Relaxed structures: Ti3SiN2

One point defect at a time was put into Ti3SiN2: Ti vacancy (3-fold site); O interstitial. The perfect cell has 48 atoms. Its lattice was held, and the atoms relaxed.

Ti3SiN2 (P63/mmc), relaxed in r2SCAN+rVV10:
{"group": "P6_3/mmc", "cell": {"a": 2.964, "c": 17.731}, "sites": [["N", "4f", "1/3", "2/3", 0.069], ["Si", "2b", 0, 0, 0.25], ["Ti", "2a", 0, 0, 0], ["Ti", "4f", "1/3", "2/3", 0.6367]]}

A neutral Ti vacancy (3-fold site) in Ti3SiN2 (P63/mmc), 48-atom cell, relaxed in r2SCAN:
{"group": "P3m1", "cell": {"a": 5.941, "c": 17.748}, "sites": [["N", "1a", 0, 0, 0.5689], ["N", "1a", 0, 0, 0.9319], ["N", "1c", "2/3", "1/3", 0.0715], ["N", "1c", "2/3", "1/3", 0.4302], ["N", "3d", 0.1675, 0.335, 0.4307], ["N", "3d", 0.1722, 0.3444, 0.0682], ["N", "3d", 0.5001, 0.0002, 0.569], ["N", "3d", 0.5014, 0.0027, 0.9319], ["Si", "1b", "1/3", "2/3", 0.2473], ["Si", "1b", "1/3", "2/3", 0.7508], ["Si", "3d", 0.3112, 0.1556, 0.2478], ["Si", "3d", 0.3327, 0.1663, 0.7507], ["Ti", "1a", 0, 0, 0.3639], ["Ti", "1b", "1/3", "2/3", 0.5002], ["Ti", "1b", "1/3", "2/3", 0.9947], ["Ti", "1c", "2/3", "1/3", 0.6369], ["Ti", "1c", "2/3", "1/3", 0.8652], ["Ti", "3d", 0.0063, 0.5031, 0.1342], ["Ti", "3d", 0.1665, 0.3329, 0.6372], ["Ti", "3d", 0.1665, 0.3329, 0.8643], ["Ti", "3d", 0.3288, 0.1644, 0.0047], ["Ti", "3d", 0.3334, 0.1667, 0.4993], ["Ti", "3d", 0.5004, 0.0008, 0.3629]]}

A neutral Ti vacancy (3-fold site) in Ti3SiN2 (P63/mmc), 48-atom cell, relaxed in PBEsol:
{"group": "P3m1", "cell": {"a": 5.899, "c": 17.675}, "sites": [["N", "1a", 0, 0, 0.5691], ["N", "1a", 0, 0, 0.9317], ["N", "1c", "2/3", "1/3", 0.0714], ["N", "1c", "2/3", "1/3", 0.4301], ["N", "3d", 0.1674, 0.3348, 0.4305], ["N", "3d", 0.1713, 0.3426, 0.0688], ["N", "3d", 0.5001, 0.0002, 0.5692], ["N", "3d", 0.5013, 0.0026, 0.9317], ["Si", "1b", "1/3", "2/3", 0.2474], ["Si", "1b", "1/3", "2/3", 0.7508], ["Si", "3d", 0.3143, 0.1572, 0.2477], ["Si", "3d", 0.3328, 0.1664, 0.7507], ["Ti", "1a", 0, 0, 0.3643], ["Ti", "1b", "1/3", "2/3", 0.5002], ["Ti", "1b", "1/3", "2/3", 0.995], ["Ti", "1c", "2/3", "1/3", 0.6364], ["Ti", "1c", "2/3", "1/3", 0.8657], ["Ti", "3d", 0.006, 0.503, 0.1334], ["Ti", "3d", 0.1664, 0.3329, 0.6366], ["Ti", "3d", 0.1666, 0.3331, 0.865], ["Ti", "3d", 0.3296, 0.1648, 0.0042], ["Ti", "3d", 0.3333, 0.1667, 0.4994], ["Ti", "3d", 0.5003, 0.0005, 0.3636]]}

A neutral Ti vacancy (3-fold site) in Ti3SiN2 (P63/mmc), 48-atom cell, relaxed in r2SCAN+rVV10:
{"group": "P3m1", "cell": {"a": 5.928, "c": 17.731}, "sites": [["N", "1a", 0, 0, 0.5688], ["N", "1a", 0, 0, 0.932], ["N", "1c", "2/3", "1/3", 0.0715], ["N", "1c", "2/3", "1/3", 0.4302], ["N", "3d", 0.1675, 0.335, 0.4307], ["N", "3d", 0.172, 0.344, 0.0683], ["N", "3d", 0.5001, 0.0002, 0.5689], ["N", "3d", 0.5014, 0.0027, 0.9319], ["Si", "1b", "1/3", "2/3", 0.2473], ["Si", "1b", "1/3", "2/3", 0.7508], ["Si", "3d", 0.311, 0.1555, 0.2476], ["Si", "3d", 0.3326, 0.1663, 0.7507], ["Ti", "1a", 0, 0, 0.3639], ["Ti", "1b", "1/3", "2/3", 0.5001], ["Ti", "1b", "1/3", "2/3", 0.9949], ["Ti", "1c", "2/3", "1/3", 0.637], ["Ti", "1c", "2/3", "1/3", 0.8651], ["Ti", "3d", 0.0061, 0.503, 0.1343], ["Ti", "3d", 0.1665, 0.333, 0.6372], ["Ti", "3d", 0.1665, 0.333, 0.8642], ["Ti", "3d", 0.3289, 0.1644, 0.0047], ["Ti", "3d", 0.3335, 0.1667, 0.4993], ["Ti", "3d", 0.5004, 0.0008, 0.3628]]}

A neutral O interstitial in Ti3SiN2 (P63/mmc), 48-atom cell, relaxed in r2SCAN:
{"group": "P-6m2", "cell": {"a": 5.941, "c": 17.748}, "sites": [["N", "2h", "1/3", "2/3", 0.1825], ["N", "2i", "2/3", "1/3", 0.32], ["N", "6n", 0.1663, 0.3326, 0.32], ["N", "6n", 0.3353, 0.1677, 0.1824], ["O", "1e", "2/3", "1/3", 0], ["Si", "1a", 0, 0, 0], ["Si", "1b", 0, 0, 0.5], ["Si", "3j", 0.0299, 0.5149, 0], ["Si", "3k", 0.5004, 0.0008, 0.5], ["Ti", "2g", 0, 0, 0.25], ["Ti", "2h", "1/3", "2/3", 0.3878], ["Ti", "2i", "2/3", "1/3", 0.1168], ["Ti", "6n", 0.001, 0.5005, 0.2515], ["Ti", "6n", 0.167, 0.3341, 0.1143], ["Ti", "6n", 0.3338, 0.1669, 0.387]]}

A neutral O interstitial in Ti3SiN2 (P63/mmc), 48-atom cell, relaxed in PBEsol:
{"group": "P-6m2", "cell": {"a": 5.899, "c": 17.675}, "sites": [["N", "2h", "1/3", "2/3", 0.1823], ["N", "2i", "2/3", "1/3", 0.3201], ["N", "6n", 0.1663, 0.3327, 0.3201], ["N", "6n", 0.3353, 0.1676, 0.1821], ["O", "1e", "2/3", "1/3", 0], ["Si", "1a", 0, 0, 0], ["Si", "1b", 0, 0, 0.5], ["Si", "3j", 0.0311, 0.5156, 0], ["Si", "3k", 0.5003, 0.0005, 0.5], ["Ti", "2g", 0, 0, 0.2502], ["Ti", "2h", "1/3", "2/3", 0.3871], ["Ti", "2i", "2/3", "1/3", 0.117], ["Ti", "6n", 0.0009, 0.5005, 0.2514], ["Ti", "6n", 0.167, 0.3339, 0.115], ["Ti", "6n", 0.3338, 0.1669, 0.3865]]}

A neutral O interstitial in Ti3SiN2 (P63/mmc), 48-atom cell, relaxed in r2SCAN+rVV10:
{"group": "P-6m2", "cell": {"a": 5.928, "c": 17.731}, "sites": [["N", "2h", "1/3", "2/3", 0.1825], ["N", "2i", "2/3", "1/3", 0.32], ["N", "6n", 0.1663, 0.3326, 0.3199], ["N", "6n", 0.3353, 0.1677, 0.1824], ["O", "1e", "2/3", "1/3", 0], ["Si", "1a", 0, 0, 0], ["Si", "1b", 0, 0, 0.5], ["Si", "3j", 0.03, 0.515, 0], ["Si", "3k", 0.5003, 0.0006, 0.5], ["Ti", "2g", 0, 0, 0.25], ["Ti", "2h", "1/3", "2/3", 0.3878], ["Ti", "2i", "2/3", "1/3", 0.1167], ["Ti", "6n", 0.001, 0.5005, 0.2515], ["Ti", "6n", 0.167, 0.334, 0.1143], ["Ti", "6n", 0.3338, 0.1669, 0.3871]]}
